Relaxed structures from a DFT study of Mg on Zr's site in ZrO2 (Pca21)

They can include metastable forms and reference structures, such as a clean host or a free molecule. Learned potentials proposed many of the starting structures, and made any amorphous part.

A periodic cell (MgO64Zr31, charge -2), relaxed in DD-RSH-CAM:
96
Lattice="10.5722 0 0 5.2861 -10.1442 0 5.2861 0 -10.1948" pbc="T T T"
Zr 16.002 -8.953 -10.182
Zr 13.357 -6.28 -10.18
Zr 18.71 -6.305 -10.176
Zr 10.722 -3.86 -10.175
Zr 16.029 -3.893 -10.165
Zr 8.035 -1.155 -10.186
Zr 13.389 -1.177 -10.179
Mg 10.773 -8.887 -10.077
O 14.658 -9.989 -8.922
O 19.924 -9.987 -8.926
O 12.05 -5.211 -8.908
O 17.329 -5.232 -8.9
O 9.407 -4.919 -8.905
O 14.692 -4.913 -8.894
O 6.756 -0.19 -8.857
O 12.009 -0.167 -8.925
O 16.594 -7.93 -8.407
O 8.656 -7.28 -8.37
O 13.965 -7.302 -8.417
O 6.019 -2.846 -8.405
O 11.308 -2.845 -8.397
O 8.665 -2.238 -8.406
O 13.956 -2.232 -8.399
O 11.342 -7.888 -8.297
Zr 18.362 -8.975 -7.67
Zr 5.127 -1.143 -7.675
Zr 13.017 -8.943 -7.635
Zr 10.425 -6.278 -7.617
Zr 15.709 -6.269 -7.635
Zr 7.767 -3.881 -7.628
Zr 13.064 -3.876 -7.624
Zr 10.393 -1.189 -7.647
O 9.117 -9.982 -6.366
O 14.4 -9.999 -6.373
O 6.454 -5.225 -6.354
O 14.394 -4.92 -6.353
O 11.765 -0.166 -6.384
O 11.755 -5.221 -6.349
O 9.095 -4.913 -6.343
O 6.459 -0.151 -6.342
O 7.215 -7.923 -5.873
O 15.137 -7.299 -5.869
O 7.204 -2.846 -5.854
O 4.56 -2.225 -5.857
O 9.852 -2.228 -5.868
O 12.508 -7.931 -5.802
O 9.858 -7.288 -5.822
O 12.493 -2.85 -5.845
Zr 16.037 -8.961 -5.107
Zr 10.742 -8.949 -5.064
Zr 8.091 -6.275 -5.068
Zr 13.397 -6.268 -5.063
Zr 5.449 -3.876 -5.069
Zr 10.736 -3.873 -5.065
Zr 8.103 -1.194 -5.079
Zr 13.396 -1.192 -5.084
O 9.411 -10.012 -3.82
O 14.703 -9.99 -3.837
O 6.79 -5.198 -3.816
O 12.052 -5.225 -3.808
O 9.419 -4.926 -3.803
O 14.7 -4.935 -3.796
O 6.768 -0.157 -3.805
O 12.043 -0.144 -3.836
O 6.017 -7.905 -3.352
O 11.293 -7.924 -3.291
O 8.663 -7.303 -3.305
O 13.939 -7.308 -3.306
O 6.013 -2.835 -3.307
O 11.306 -2.845 -3.298
O 3.372 -2.233 -3.309
O 8.666 -2.249 -3.34
Zr 13.062 -8.967 -2.518
Zr 7.717 -8.944 -2.489
Zr 5.112 -6.32 -2.456
Zr 10.405 -6.274 -2.524
Zr 7.771 -3.868 -2.525
Zr 13.05 -3.88 -2.519
Zr 5.12 -1.19 -2.523
Zr 10.428 -1.159 -2.493
O 14.298 -10.111 -1.359
O 9.101 -9.971 -1.263
O 6.444 -5.197 -1.258
O 11.746 -5.234 -1.266
O 9.091 -4.928 -1.262
O 1.219 -0.196 -1.277
O 6.422 -0.143 -1.264
O 3.811 -4.895 -1.248
O 7.2 -7.855 -0.812
O 4.508 -7.288 -0.771
O 9.85 -7.288 -0.751
O 7.184 -2.835 -0.765
O 9.842 -2.26 -0.756
O 4.539 -2.212 -0.76
O 12.472 -7.939 -0.747
O 1.913 -2.862 -0.746
